Relaxed structures: La3Bi2Te

One point defect at a time was put into La3Bi2Te: Te vacancy; Bi-on-Te antisite; Te interstitial. The perfect cell has 24 atoms. Its lattice was held, and the atoms relaxed.

La3Bi2Te (P-3m1), relaxed in PBEsol:
{"group": "P-3m1", "cell": {"a": 4.605, "c": 11.239}, "sites": [["Bi", "2d", "1/3", "2/3", 0.169], ["La", "1a", 0, 0, 0], ["La", "2d", "1/3", "2/3", 0.6661], ["Te", "1b", 0, 0, 0.5]]}

A neutral Te vacancy in La3Bi2Te (P-3m1), 24-atom cell, relaxed in r2SCAN:
{"group": "P-3m1", "cell": {"a": 9.351, "c": 11.43}, "sites": [["Bi", "2d", "1/3", "2/3", 0.1725], ["Bi", "6i", 0.1663, 0.3326, 0.8301], ["La", "1a", 0, 0, 0], ["La", "2d", "1/3", "2/3", 0.6679], ["La", "3e", 0, 0.5, 0], ["La", "6i", 0.1667, 0.3335, 0.3326], ["Te", "3f", 0, 0.5, 0.5]]}

A neutral Te vacancy in La3Bi2Te (P-3m1), 24-atom cell, relaxed in PBEsol:
{"group": "P-3m1", "cell": {"a": 9.21, "c": 11.239}, "sites": [["Bi", "2d", "1/3", "2/3", 0.1733], ["Bi", "6i", 0.1663, 0.3327, 0.83], ["La", "1a", 0, 0, 0], ["La", "2d", "1/3", "2/3", 0.6655], ["La", "3e", 0, 0.5, 0], ["La", "6i", 0.1665, 0.3331, 0.3347], ["Te", "3f", 0, 0.5, 0.5]]}

A neutral Bi-on-Te antisite in La3Bi2Te (P-3m1), 24-atom cell, relaxed in r2SCAN:
{"group": "P-3m1", "cell": {"a": 9.351, "c": 11.43}, "sites": [["Bi", "1b", 0, 0, 0.5], ["Bi", "2d", "1/3", "2/3", 0.1689], ["Bi", "6i", 0.167, 0.334, 0.8319], ["La", "1a", 0, 0, 0], ["La", "2d", "1/3", "2/3", 0.669], ["La", "3e", 0, 0.5, 0], ["La", "6i", 0.1659, 0.3318, 0.3318], ["Te", "3f", 0, 0.5, 0.5]]}

A neutral Bi-on-Te antisite in La3Bi2Te (P-3m1), 24-atom cell, relaxed in PBEsol:
{"group": "P-3m1", "cell": {"a": 9.21, "c": 11.239}, "sites": [["Bi", "1b", 0, 0, 0.5], ["Bi", "2d", "1/3", "2/3", 0.1685], ["Bi", "6i", 0.1669, 0.3339, 0.8317], ["La", "1a", 0, 0, 0], ["La", "2d", "1/3", "2/3", 0.6669], ["La", "3e", 0, 0.5, 0], ["La", "6i", 0.1665, 0.333, 0.3332], ["Te", "3f", 0, 0.5, 0.5]]}

A neutral Te interstitial in La3Bi2Te (P-3m1), 24-atom cell, relaxed in r2SCAN:
{"group": "P3m1", "cell": {"a": 9.351, "c": 11.43}, "sites": [["Bi", "1a", 0, 0, 0.7998], ["Bi", "1c", "2/3", "1/3", 0.1742], ["Bi", "3d", 0.002, 0.501, 0.8267], ["Bi", "3d", 0.1826, 0.3653, 0.1813], ["La", "1a", 0, 0, 0.3388], ["La", "1b", "1/3", "2/3", 0.9999], ["La", "1c", "2/3", "1/3", 0.6678], ["La", "3d", 0.1684, 0.3368, 0.6654], ["La", "3d", 0.3503, 0.1752, 0.9965], ["La", "3d", 0.5015, 0.003, 0.3363], ["Te", "1a", 0, 0, 0.0754], ["Te", "1b", "1/3", "2/3", 0.5006], ["Te", "3d", 0.3357, 0.1678, 0.5027]]}

A neutral Te interstitial in La3Bi2Te (P-3m1), 24-atom cell, relaxed in PBEsol:
{"group": "P3m1", "cell": {"a": 9.21, "c": 11.239}, "sites": [["Bi", "1a", 0, 0, 0.8032], ["Bi", "1c", "2/3", "1/3", 0.1744], ["Bi", "3d", 0.0022, 0.5011, 0.8255], ["Bi", "3d", 0.1827, 0.3654, 0.1802], ["La", "1a", 0, 0, 0.3452], ["La", "1b", "1/3", "2/3", 0.9963], ["La", "1c", "2/3", "1/3", 0.6651], ["La", "3d", 0.1687, 0.3373, 0.6628], ["La", "3d", 0.3518, 0.1759, 0.9956], ["La", "3d", 0.5025, 0.005, 0.3394], ["Te", "1a", 0, 0, 0.0789], ["Te", "1b", "1/3", "2/3", 0.4985], ["Te", "3d", 0.3355, 0.1678, 0.5036]]}
